Relaxed structures: ScFe5Ga7

One point defect at a time was put into ScFe5Ga7: Fe-on-Ga antisite (next to 4 Fe, 9 Ga and 1 Sc); Fe-on-Ga antisite (next to 5 Fe, 5 Ga and 2 Sc); H interstitial. The perfect cell has 26 atoms. Its lattice was held, and the atoms relaxed.

ScFe5Ga7 (Imm2), spin-polarized, relaxed in r2SCAN:
{"group": "Imm2", "cell": {"a": 5.024, "b": 8.568, "c": 8.572}, "sites": [["Fe", "2b", 0, 0.5, 0.264], ["Fe", "8e", 0.2479, 0.2505, 0.7551], ["Ga", "2a", 0, 0, 0.3384], ["Ga", "2a", 0, 0, 0.6763], ["Ga", "2b", 0, 0.5, 0.735], ["Ga", "4d", 0, 0.3011, 0.4986], ["Ga", "4d", 0, 0.3361, 0.0113], ["Sc", "2a", 0, 0, 0.0009]]}

ScFe5Ga7 (started in Imm2), spin-polarized, relaxed in PBEsol (doubtful: it relaxed to a cell whose proportions differ from the given one's by over 8%):
{"group": "C2", "cell": {"a": 9.797, "b": 8.416, "c": 4.96, "beta": 120.41}, "sites": [["Fe", "2b", 0, 0.7636, 0.5], ["Fe", "4c", 0.2488, 0.2558, 0.503], ["Fe", "4c", 0.2488, 0.2558, 0.9946], ["Ga", "2a", 0, 0.3385, 0], ["Ga", "2a", 0, 0.675, 0], ["Ga", "2b", 0, 0.2338, 0.5], ["Ga", "4c", 0.1659, 0.5134, 0.6659], ["Ga", "4c", 0.1963, 0.9975, 0.6964], ["Sc", "2a", 0, 0.9991, 0]]}

A neutral Fe-on-Ga antisite (next to 4 Fe, 9 Ga and 1 Sc) in ScFe5Ga7 (Imm2), 26-atom cell, spin-polarized, relaxed in r2SCAN:
26
Lattice="-2.5122 4.284 4.286 2.5122 -4.284 4.286 7.5365 4.284 -4.286" pbc="T T T"
Fe 3.775 2.145 -2.125
Fe 6.284 2.146 -2.125
Fe 6.282 6.412 -2.097
Ga 2.529 1.735 -0.021
Ga 7.525 1.74 -0.026
Sc 0 0 0.094
Ga 5.084 2.893 0.082
Ga 5.079 5.656 0.079
Ga 2.512 4.284 1.504
Ga 2.45 0.002 2.008
Ga 7.599 -0.002 2.008
Fe 1.254 -2.128 2.189
Fe 3.761 -2.126 2.199
Fe 1.253 2.138 2.161
Fe 3.761 2.139 2.161
Fe 6.288 2.126 2.199
Fe 0.004 4.301 2.288
Fe 5.021 4.267 2.288
Ga 5.024 0 2.879
Fe 0 0 2.988
Ga 0.011 2.544 4.259
Ga 5.008 2.549 4.265
Sc 2.512 4.284 4.283
Ga 2.458 -1.372 4.365
Ga 2.453 1.391 4.368
Ga 0 0 5.814

A neutral Fe-on-Ga antisite (next to 4 Fe, 9 Ga and 1 Sc) in ScFe5Ga7 (Imm2), 26-atom cell, spin-polarized, relaxed in PBEsol (doubtful: it relaxed to a cell whose proportions differ from the given one's by over 8%):
26
Lattice="-2.48 4.2246 4.208 2.48 -4.2246 4.208 7.44 4.2246 -4.208" pbc="T T T"
Fe 3.742 2.125 -2.077
Fe 6.183 2.119 -2.077
Fe 6.184 6.33 -2.061
Ga 2.489 1.673 -0.032
Ga 7.432 1.725 -0.035
Sc 0 0 0.141
Ga 4.991 2.838 0.097
Ga 4.992 5.604 0.093
Ga 2.48 4.225 1.479
Ga 2.418 -0.004 1.979
Ga 7.502 0.004 1.979
Fe 1.256 -2.106 2.147
Fe 3.699 -2.098 2.148
Fe 1.257 2.106 2.131
Fe 3.698 2.1 2.131
Fe 6.221 2.098 2.148
Fe 0.004 4.215 2.228
Fe 4.956 4.234 2.228
Fe 0 0 2.84
Ga 4.96 0 2.815
Ga 0.008 2.499 4.173
Ga 4.951 2.552 4.176
Sc 2.48 4.225 4.206
Ga 2.448 -1.379 4.301
Ga 2.449 1.387 4.305
Ga 0 0 5.746

A neutral Fe-on-Ga antisite (next to 5 Fe, 5 Ga and 2 Sc) in ScFe5Ga7 (Imm2), 26-atom cell, spin-polarized, relaxed in r2SCAN:
26
Lattice="-2.5122 4.284 4.286 2.5122 -4.284 4.286 7.5365 4.284 -4.286" pbc="T T T"
Fe 3.777 2.153 -2.102
Fe 6.273 2.165 -2.084
Sc 0.055 -0.002 0.006
Ga 7.541 1.7 0.005
Ga 2.51 1.773 -0.018
Ga 5.031 2.882 0.105
Ga 5.063 5.723 0.11
Ga 2.521 4.297 1.513
Ga 2.511 -0.049 1.797
Ga 7.534 0.015 2.034
Fe 1.246 -2.118 2.21
Fe 3.778 -2.131 2.192
Fe 3.758 2.138 2.184
Fe -1.258 2.178 2.214
Fe 1.27 2.157 2.208
Fe 6.279 2.158 2.19
Fe 0.015 4.277 2.288
Fe 5.01 4.285 2.284
Ga 4.993 0.016 2.889
Ga 0.028 0.053 2.969
Fe 0.003 2.281 4.311
Ga 5.02 2.578 4.285
Sc 2.453 4.252 4.291
Ga 2.509 -1.376 4.376
Ga 2.476 1.389 4.363
Ga -0.008 0.048 5.751

A neutral Fe-on-Ga antisite (next to 5 Fe, 5 Ga and 2 Sc) in ScFe5Ga7 (Imm2), 26-atom cell, spin-polarized, relaxed in PBEsol (doubtful: it relaxed to a cell whose proportions differ from the given one's by over 8%):
26
Lattice="-2.48 4.2246 4.208 2.48 -4.2246 4.208 7.44 4.2246 -4.208" pbc="T T T"
Fe 3.738 2.127 -2.059
Fe 6.185 2.147 -2.037
Ga 7.434 1.63 -0.003
Ga 2.481 1.749 -0.025
Ga 4.975 2.82 0.127
Ga 5.001 5.655 0.131
Ga 2.495 4.251 1.468
Ga 2.48 -0.055 1.738
Ga 7.437 0.015 1.993
Fe 1.244 -2.08 2.182
Fe 3.715 -2.1 2.153
Fe 1.259 2.129 2.174
Fe 3.683 2.101 2.156
Fe 6.235 2.136 2.164
Fe -1.252 2.157 2.183
Fe 0.021 4.214 2.244
Fe 4.942 4.231 2.234
Ga 4.932 0.03 2.83
Ga 0.027 0.057 2.887
Fe 0.007 2.232 4.233
Ga 4.956 2.581 4.195
Sc -2.406 4.21 4.198
Sc 2.391 4.175 4.188
Ga 2.467 -1.379 4.312
Ga 2.445 1.382 4.304
Ga -0.014 0.055 5.657

A neutral H interstitial in ScFe5Ga7 (Imm2), 26-atom cell, spin-polarized, relaxed in r2SCAN:
27
Lattice="-2.5122 4.284 4.286 2.5122 -4.284 4.286 7.5365 4.284 -4.286" pbc="T T T"
Fe 6.21 2.124 -2.125
Fe 8.756 2.138 -2.117
Ga 7.48 4.263 -1.408
Ga 2.464 1.666 -0.032
Ga 7.429 1.75 -0.014
Sc 5.03 8.512 0.014
Ga 4.937 2.862 0.069
Ga 4.967 5.654 0.072
Ga 2.446 4.258 1.489
Ga 2.47 -0.025 2.004
Ga 7.487 -0.022 1.968
Fe 3.722 -2.155 2.162
Fe 6.24 -2.16 2.165
Fe 1.217 2.105 2.169
Fe 3.7 2.111 2.168
Fe 6.234 2.11 2.167
Fe 8.73 2.11 2.161
Fe 4.934 4.237 2.223
Fe -0.049 4.257 2.252
Ga 4.981 -0.025 2.881
H 6.31 4.941 2.877
Ga -0.042 2.55 4.256
Ga 4.973 2.55 4.252
Sc 2.464 4.259 4.27
Ga 2.491 -1.437 4.366
Ga 2.469 1.381 4.363
Ga 0.023 -0.04 5.695

A neutral H interstitial in ScFe5Ga7 (Imm2), 26-atom cell, spin-polarized, relaxed in PBEsol (doubtful: it relaxed to a cell whose proportions differ from the given one's by over 8%):
27
Lattice="-2.48 4.2246 4.208 2.48 -4.2246 4.208 7.44 4.2246 -4.208" pbc="T T T"
Fe 3.688 2.104 -2.078
Fe 6.125 2.095 -2.084
Fe 8.648 2.136 -2.08
Ga 7.388 4.21 -1.343
Ga 2.43 1.619 -0.042
Ga 7.347 1.693 -0.026
Sc 4.953 8.386 0.01
Ga 4.884 2.805 0.086
Ga 4.914 5.583 0.095
Ga 7.454 4.185 1.356
Ga 2.415 4.201 1.454
Ga 7.403 -0.024 1.928
Ga 2.433 -0.019 1.958
Fe 3.665 -2.111 2.128
Fe 1.209 2.079 2.131
Fe 3.649 2.074 2.131
Fe 6.166 2.059 2.132
Fe 8.61 2.077 2.129
Fe -0.047 4.2 2.203
Fe 4.856 4.168 2.194
Ga 4.918 -0.025 2.827
H 6.219 4.88 2.785
Ga -0.042 2.545 4.169
Ga 4.912 2.531 4.167
Sc 2.437 4.202 4.183
Ga 2.451 -1.437 4.3
Ga 2.435 1.378 4.3
